Relaxed structures: Hg2As3I

Films of Hg2As3I with (001) faces were cut to different thicknesses. Each has the bulk's composition, and bare surfaces. Indices refer to the conventional cell of the ordered crystal (C2/c). The in-plane lattice was held at the bulk's, and all atoms relaxed.

The (001) surface of Hg2As3I (C2/c), 4.2 Å film, relaxed in PBE (VASP):
6
Lattice="6.4406 -0.0033 0 -0.8063 6.3899 0 0 0 16.8224" pbc="T T F"
As 1.863 1.918 7.162
Hg 2.505 4.345 7.633
As 3.388 0.435 8.411
I 5.525 4.229 8.411
Hg 5.84 0.82 9.189
As 1.727 1.763 9.661

The (001) surface of Hg2As3I (C2/c), 12.5 Å film, relaxed in PBE (VASP):
18
Lattice="6.4406 -0.0033 0 -0.8063 6.3899 0 0 0 25.1391" pbc="T T F"
As 3.226 2.347 6.685
I 5.433 3.904 7.551
Hg 1.93 4.326 7.812
As 3.113 0.594 8.38
Hg 5.563 0.84 9.364
As 1.555 0.933 10.341
As 1.994 3.323 10.634
Hg 4.339 3.174 11.872
I 4.681 -0.002 12.57
As 0.435 3.743 12.57
Hg 0.68 6.331 13.267
As 1.046 2.249 14.505
As 3.363 2.982 14.798
Hg 3.149 5.408 15.775
As 3.894 1.479 16.759
Hg 0.043 2.187 17.327
I 0.093 5.155 17.588
As 2.169 1.148 18.454

The (001) surface of Hg2As3I (C2/c), 16.6 Å film, relaxed in PBE (VASP):
24
Lattice="6.4406 -0.0033 0 -0.8063 6.3899 0 0 0 29.2975" pbc="T T F"
As 3.43 2.328 6.716
I 5.605 3.949 7.653
Hg 2.089 4.295 7.776
As 3.251 0.557 8.384
Hg 5.696 0.77 9.375
As 1.689 0.837 10.344
As 2.084 3.234 10.643
Hg 4.44 3.116 11.842
As 0.53 3.606 12.578
I 3.914 6.309 12.598
Hg 0.724 6.178 13.297
As 1.082 2.082 14.497
As 3.362 2.955 14.8
Hg 2.914 5.249 16.001
As 3.914 1.431 16.719
I -0.276 5.118 16.699
Hg 0.004 1.921 17.455
As 2.36 1.803 18.655
As 2.755 4.2 18.954
Hg 5.189 4.264 19.923
As 1.193 4.48 20.914
Hg 2.355 0.742 21.521
I 5.28 1.085 21.645
As 1.014 2.71 22.581
